Relaxed structures: Ta5NbN6

In Ta5NbN6, every Nb atom was replaced by V, Mo or W. Each began in the structure of Ta5NbN6, and the atoms and the lattice relaxed within its symmetry.

Ta5NbN6 (P-6), relaxed in r2SCAN (our DFT code):
{"group": "P-6", "cell": {"a": 5.205, "c": 5.821}, "sites": [["N", "6l", 0.0019, 0.3923, 0.2514], ["Nb", "1e", "2/3", "1/3", 0], ["Ta", "1c", "1/3", "2/3", 0], ["Ta", "1d", "1/3", "2/3", 0.5], ["Ta", "1f", "2/3", "1/3", 0.5], ["Ta", "2g", 0, 0, 0.2517]]}

Ta5NbN6 (P-6), relaxed in N12 (VASP):
{"group": "P-6", "cell": {"a": 5.158, "c": 5.774}, "sites": [["N", "6l", 0.0016, 0.3925, 0.2511], ["Nb", "1e", "2/3", "1/3", 0], ["Ta", "1c", "1/3", "2/3", 0], ["Ta", "1d", "1/3", "2/3", 0.5], ["Ta", "1f", "2/3", "1/3", 0.5], ["Ta", "2g", 0, 0, 0.2514]]}

Ta5NbN6 (P-6), relaxed in r2SCAN+SOC (our DFT code):
{"group": "P-6", "cell": {"a": 5.204, "c": 5.82}, "sites": [["N", "6l", 0.0019, 0.3923, 0.2514], ["Nb", "1e", "2/3", "1/3", 0], ["Ta", "1c", "1/3", "2/3", 0], ["Ta", "1d", "1/3", "2/3", 0.5], ["Ta", "1f", "2/3", "1/3", 0.5], ["Ta", "2g", 0, 0, 0.2517]]}

Ta5VN6 (P-6), relaxed in N12 (VASP):
{"group": "P-6", "cell": {"a": 5.116, "c": 5.692}, "sites": [["N", "6l", 0.3945, 0.0026, 0.2465], ["Ta", "1c", "1/3", "2/3", 0], ["Ta", "1d", "1/3", "2/3", 0.5], ["Ta", "1f", "2/3", "1/3", 0.5], ["Ta", "2g", 0, 0, 0.252], ["V", "1e", "2/3", "1/3", 0]]}

Ta5VN6 (P-6), relaxed in r2SCAN+SOC (our DFT code):
{"group": "P-6", "cell": {"a": 5.159, "c": 5.739}, "sites": [["N", "6l", 0.3943, 0.0023, 0.2466], ["Ta", "1c", "1/3", "2/3", 0], ["Ta", "1d", "1/3", "2/3", 0.5], ["Ta", "1f", "2/3", "1/3", 0.5], ["Ta", "2g", 0, 0, 0.252], ["V", "1e", "2/3", "1/3", 0]]}

Ta5MoN6 (P-6), relaxed in N12 (VASP):
{"group": "P-6", "cell": {"a": 5.146, "c": 5.753}, "sites": [["Mo", "1e", "2/3", "1/3", 0], ["N", "6l", 0.0007, 0.3916, 0.2487], ["Ta", "1c", "1/3", "2/3", 0], ["Ta", "1d", "1/3", "2/3", 0.5], ["Ta", "1f", "2/3", "1/3", 0.5], ["Ta", "2g", 0, 0, 0.2485]]}

Ta5WN6 (P-6), relaxed in PBEsol (our DFT code):
{"group": "P-6", "cell": {"a": 5.168, "c": 5.771}, "sites": [["N", "6l", 0.3939, 0.0017, 0.2475], ["Ta", "1c", "1/3", "2/3", 0], ["Ta", "1d", "1/3", "2/3", 0.5], ["Ta", "1f", "2/3", "1/3", 0.5], ["Ta", "2g", 0, 0, 0.2484], ["W", "1e", "2/3", "1/3", 0]]}

Ta5WN6 (P-6), relaxed in N12 (VASP):
{"group": "P-6", "cell": {"a": 5.144, "c": 5.757}, "sites": [["N", "6l", 0.3928, 0.0013, 0.2477], ["Ta", "1c", "1/3", "2/3", 0], ["Ta", "1d", "1/3", "2/3", 0.5], ["Ta", "1f", "2/3", "1/3", 0.5], ["Ta", "2g", 0, 0, 0.2481], ["W", "1e", "2/3", "1/3", 0]]}

Ta5WN6 (P-6), relaxed in r2SCAN+SOC (our DFT code):
{"group": "P-6", "cell": {"a": 5.188, "c": 5.797}, "sites": [["N", "6l", 0.3923, 0.0011, 0.2476], ["Ta", "1c", "1/3", "2/3", 0], ["Ta", "1d", "1/3", "2/3", 0.5], ["Ta", "1f", "2/3", "1/3", 0.5], ["Ta", "2g", 0, 0, 0.2483], ["W", "1e", "2/3", "1/3", 0]]}
